Relaxed structures: Ni2GeSi

Hydrostatic pressure was applied to Ni2GeSi. The atoms and the lattice relaxed at each pressure.

Ni2GeSi (P21/m), at 2.5 GPa, relaxed in PBEsol (VASP):
{"group": "P2_1/m", "cell": {"a": 5.159, "b": 3.402, "c": 5.604, "beta": 90.1}, "sites": [["Ge", "2e", 0.3144, 0.75, 0.9065], ["Ni", "2e", 0.0038, 0.25, 0.8018], ["Ni", "2e", 0.4861, 0.75, 0.3215], ["Si", "2e", 0.1817, 0.25, 0.416]]}

Ni2GeSi (P21/m), at 5 GPa, relaxed in PBEsol (VASP):
{"group": "P2_1/m", "cell": {"a": 5.14, "b": 3.391, "c": 5.567, "beta": 90.13}, "sites": [["Ge", "2e", 0.3153, 0.75, 0.906], ["Ni", "2e", 0.0044, 0.25, 0.803], ["Ni", "2e", 0.4855, 0.75, 0.322], ["Si", "2e", 0.1809, 0.25, 0.4155]]}

Ni2GeSi (P21/m), at 7.5 GPa, relaxed in PBEsol (VASP):
{"group": "P2_1/m", "cell": {"a": 5.12, "b": 3.381, "c": 5.532, "beta": 90.16}, "sites": [["Ge", "2e", 0.3161, 0.75, 0.9053], ["Ni", "2e", 0.005, 0.25, 0.8041], ["Ni", "2e", 0.4848, 0.75, 0.3225], ["Si", "2e", 0.1801, 0.25, 0.415]]}
